Ta4Mo2C3 (P3m1)

This crystal was modelled from Ta4Cr2C3 (P3m1; itself made from Ta2C by substitution) by replacing Cr by Mo.

The geometry is from r2SCAN (our DFT code, 500 eV cutoff) under symmetry constraints. Values from the hybrid HSE06 (our DFT code), PBEsol (our DFT code) and the hybrid HISS+SOC (our DFT code) follow a separate relaxation.

Computing times, on virtual CPUs of a shared AMD EPYC server
Method | k-points | One run
r2SCAN (our DFT code) | 12×12×2 | 45 s on 1 CPU
r2SCAN (VASP) | 12×12×2 | not given
PBEsol (our DFT code) | 12×12×2 | 31 s on 1 CPU
TASK (VASP) | 12×12×2 | not given
r2SCAN+rVV10 (our DFT code) | 12×12×2 | 32 s on 1 CPU
HSE06 (our DFT code) | 11×11×2 | 48 s on 4 CPUs
HISS+SOC (our DFT code) | 11×11×2 | 2.3 min on 12 CPUs
One run is the wall time to compute the 9-atom cell from scratch, at fixed geometry with those k-points, plus any analysis of its bands, orbitals and charges, which differs between methods.

The formation energy's elemental references include diamond-cubic C. HSE06 tends to make a metal's bands too wide and its moments too large, so a GGA is often nearer to measurement. HISS+SOC tends to make a metal's bands too wide and its moments too large, so a GGA is often nearer to measurement. HISS is a doubly range-separated hybrid on PBE, with exact exchange only at middle range. The density of states is a broadened average over interpolated bands, and can be 20% or more from the value at the Fermi level itself. A review of the runs doubts the density of states from r2SCAN (our DFT code), PBEsol (our DFT code), TASK (VASP) and r2SCAN+rVV10 (our DFT code), as the average over energy may be far from the value at the Fermi level itself, and can even change the other way.

The crystal is trigonal (P3m1). Its primitive cell in extended XYZ format, in Å:
9
Lattice="3.0984 0 0 -1.5492 2.6833 0 0 0 14.4462" pbc="T T T"
C 0 0 0.078
C 0 0 4.827
C 0 0 9.593
Mo 0 1.789 1.238
Mo 0 1.789 5.979
Ta 1.549 0.894 3.59
Ta 1.549 0.894 8.344
Ta 0 1.789 10.846
Ta 1.549 0.894 13.29

At 0 K, PBEsol finds no imaginary vibration at the zone centre.

Property | r2SCAN | HSE06 | PBEsol | HISS+SOC
Formation energy (eV/atom) | −0.538 | −0.571 | −0.508 | n/a
Volume per atom (Å³) | 13.34 | 13.22 | 13.15 | 13.09
Bulk modulus (GPa) | 274 | 285 | 275 | n/a
Density of states at E_F (states/eV per atom) | 0.33 | 0.25 | 0.34 | 0.22
Shear modulus (GPa) | 153 | 159 | 150 | n/a
Debye temperature from elasticity (K) | 476 | 485 | 470 | n/a
Highest phonon at Γ (cm⁻¹) | n/a | 685 | 674 | n/a

It has no band gap in r2SCAN, and the states at the Fermi level are mainly Ta d and Mo d. It has none in HSE06 or HISS+SOC either.